Relaxed structures: MgZnO2

In MgZnO2, one Zn atom in 9 (site 3 of 3) was replaced by Al, Ga or In. All runs used one cell of 36 atoms, in which the atoms and the lattice relaxed.

MgZnO2 (C2), relaxed in PBEsol (VASP):
{"group": "C2", "cell": {"a": 4.574, "b": 13.601, "c": 4.574, "beta": 90.01}, "sites": [["Mg", "2a", 0, 0.3339, 0], ["Mg", "2b", 0, 0.1653, 0.5], ["Mg", "2b", 0, 0.8335, 0.5], ["O", "4c", 0.247, 0.2506, 0.7473], ["O", "4c", 0.2497, 0.9158, 0.7496], ["O", "4c", 0.2497, 0.5835, 0.7503], ["Zn", "2a", 0, 0.6678, 0], ["Zn", "2a", 0, 0.9997, 0], ["Zn", "2b", 0, 0.4998, 0.5]]}

Al substituting for Zn (site 3 of 3) in MgZnO2 (C2), 1 in 9, relaxed in PBEsol (VASP):
36
Lattice="-4.5746 0 -4.5601 -2.285 -6.8327 4.5578 -2.285 6.8327 4.5578" pbc="T T T"
Mg -4.584 -2.269 -2.266
Mg -4.566 2.279 -2.27
O -3.337 -1.051 -1.257
O -5.713 -3.453 -1.137
O -5.71 1.162 -1.146
Zn -4.57 0.023 -0.008
Mg -2.295 2.263 -0.005
Zn -4.588 4.539 0.002
O -3.448 -3.412 1.141
O -5.693 -1.138 1.11
O -3.426 1.15 1.134
O -5.614 -5.778 1.243
O -1.15 -1.138 1.153
O -5.733 3.414 1.163
Mg -4.572 -2.242 2.278
Zn -6.842 0.008 2.254
Zn -2.302 0.008 2.301
Mg -4.572 2.269 2.278
Al -4.572 6.823 2.278
O -3.531 -5.778 3.312
O -5.696 -3.412 3.414
O -7.994 -1.138 3.403
O -3.452 -1.138 3.445
O -5.718 1.15 3.421
O -3.412 3.414 3.393
Zn -2.285 -2.28 4.558
Zn -4.574 0.023 4.564
Mg -6.85 2.263 4.561
Mg -2.285 2.279 4.558
Zn -4.556 4.539 4.553
Zn -2.285 6.788 4.558
O -3.432 -3.453 5.692
O -3.435 1.162 5.702
O -5.808 -1.051 5.812
Mg -4.56 -2.269 6.821
Mg -4.578 2.279 6.825

Ga substituting for Zn (site 3 of 3) in MgZnO2 (C2), 1 in 9, relaxed in PBEsol (VASP):
36
Lattice="-4.5832 0 -4.5733 -2.2897 -6.8446 4.5715 -2.2897 6.8446 4.5715" pbc="T T T"
Mg -4.598 -2.278 -2.283
Mg -4.586 2.289 -2.276
O -3.389 -1.095 -1.205
O -5.721 -3.447 -1.145
O -5.723 1.161 -1.149
Zn -4.595 0.025 0.01
Mg -2.302 2.28 0.006
Zn -4.598 4.535 -0.009
O -5.716 -1.143 1.128
O -3.435 1.155 1.141
O -5.673 -5.743 1.197
O -3.455 -3.425 1.151
O -1.152 -1.143 1.152
O -5.744 3.416 1.162
Mg -4.581 -2.252 2.285
Zn -6.862 0.008 2.272
Zn -2.301 0.008 2.298
Mg -4.581 2.278 2.285
Ga -4.581 6.835 2.285
O -3.49 -5.743 3.372
O -5.708 -3.425 3.419
O -8.011 -1.143 3.418
O -3.447 -1.143 3.441
O -5.727 1.155 3.429
O -3.418 3.416 3.408
Zn -2.29 -2.283 4.571
Zn -4.568 0.025 4.56
Mg -6.86 2.28 4.564
Mg -2.29 2.278 4.571
Zn -4.565 4.535 4.579
Zn -2.29 6.802 4.571
O -3.441 -3.447 5.715
O -3.439 1.161 5.719
O -5.774 -1.095 5.774
Mg -4.577 2.289 6.846
Mg -4.565 -2.278 6.853

In substituting for Zn (site 3 of 3) in MgZnO2 (C2), 1 in 9, relaxed in PBEsol (VASP):
36
Lattice="-4.6055 0 -4.5912 -2.3018 -6.8964 4.5903 -2.3018 6.8964 4.5903" pbc="T T T"
Mg -4.643 -2.31 -2.31
Mg -4.627 2.321 -2.293
O -5.755 -3.445 -1.162
O -5.753 1.166 -1.155
O -3.53 -1.221 -1.079
Zn -4.652 0.022 0.045
Mg -2.31 2.334 0.032
Zn -4.615 4.54 -0.033
O -5.795 -5.676 1.098
O -1.156 -1.153 1.14
O -3.456 1.172 1.145
O -3.473 -3.471 1.172
O -5.773 -1.152 1.168
O -5.775 3.437 1.159
Mg -4.604 -2.28 2.295
Zn -6.91 0.011 2.306
Zn -2.299 0.011 2.283
Mg -4.604 2.302 2.295
In -4.604 6.865 2.295
O -5.736 -3.471 3.417
O -8.053 -1.153 3.449
O -3.436 -1.152 3.421
O -5.753 1.172 3.444
O -3.434 3.437 3.431
O -3.414 -5.676 3.491
Zn -4.557 0.022 4.544
Zn -2.302 -2.296 4.59
Mg -6.899 2.334 4.558
Mg -2.302 2.284 4.59
Zn -4.594 4.54 4.623
Zn -2.302 6.87 4.59
O -5.678 -1.221 5.669
O -3.456 1.166 5.745
O -3.454 -3.445 5.751
Mg -4.566 -2.31 6.899
Mg -4.582 2.321 6.882
